Relaxed structures: FeNi

A uniaxial stress strained FeNi along [001]. Positive strain is tensile. The atoms and the rest of the lattice relaxed, so that the only stress is the imposed one.

FeNi (P4/mmm), -2.4% uniaxial strain along [001], spin-polarized, relaxed in PBEsol (VASP):
{"group": "P4/mmm", "cell": {"a": 2.496, "c": 3.44}, "sites": [["Fe", "1a", 0, 0, 0], ["Ni", "1d", 0.5, 0.5, 0.5]]}

FeNi (P4/mmm), -2.4% uniaxial strain along [001], spin-polarized, relaxed in r2SCAN-L (VASP):
{"group": "P4/mmm", "cell": {"a": 2.523, "c": 3.478}, "sites": [["Fe", "1a", 0, 0, 0], ["Ni", "1d", 0.5, 0.5, 0.5]]}

FeNi (P4/mmm), -1.2% uniaxial strain along [001], spin-polarized, relaxed in PBEsol (VASP):
{"group": "P4/mmm", "cell": {"a": 2.484, "c": 3.482}, "sites": [["Fe", "1a", 0, 0, 0], ["Ni", "1d", 0.5, 0.5, 0.5]]}

FeNi (P4/mmm), -1.2% uniaxial strain along [001], spin-polarized, relaxed in r2SCAN-L (VASP):
{"group": "P4/mmm", "cell": {"a": 2.512, "c": 3.52}, "sites": [["Fe", "1a", 0, 0, 0], ["Ni", "1d", 0.5, 0.5, 0.5]]}

FeNi (P4/mmm), +1.2% uniaxial strain along [001], spin-polarized, relaxed in PBEsol (VASP):
{"group": "P4/mmm", "cell": {"a": 2.462, "c": 3.567}, "sites": [["Fe", "1a", 0, 0, 0], ["Ni", "1d", 0.5, 0.5, 0.5]]}

FeNi (P4/mmm), +1.2% uniaxial strain along [001], spin-polarized, relaxed in r2SCAN-L (VASP):
{"group": "P4/mmm", "cell": {"a": 2.493, "c": 3.606}, "sites": [["Fe", "1a", 0, 0, 0], ["Ni", "1d", 0.5, 0.5, 0.5]]}

FeNi (P4/mmm), +2.4% uniaxial strain along [001], spin-polarized, relaxed in PBEsol (VASP):
{"group": "P4/mmm", "cell": {"a": 2.451, "c": 3.609}, "sites": [["Fe", "1a", 0, 0, 0], ["Ni", "1d", 0.5, 0.5, 0.5]]}

FeNi (P4/mmm), +2.4% uniaxial strain along [001], spin-polarized, relaxed in r2SCAN-L (VASP):
{"group": "P4/mmm", "cell": {"a": 2.483, "c": 3.649}, "sites": [["Fe", "1a", 0, 0, 0], ["Ni", "1d", 0.5, 0.5, 0.5]]}

FeNi (P4/mmm), +2.4% uniaxial strain along [001], other dimensions held, spin-polarized, relaxed in PBEsol (VASP):
{"group": "P4/mmm", "cell": {"a": 2.473, "c": 3.609}, "sites": [["Fe", "1a", 0, 0, 0], ["Ni", "1d", 0.5, 0.5, 0.5]]}

FeNi (P4/mmm), +2.4% uniaxial strain along [001], other dimensions held, spin-polarized, relaxed in r2SCAN-L (VASP):
{"group": "P4/mmm", "cell": {"a": 2.502, "c": 3.649}, "sites": [["Fe", "1a", 0, 0, 0], ["Ni", "1d", 0.5, 0.5, 0.5]]}
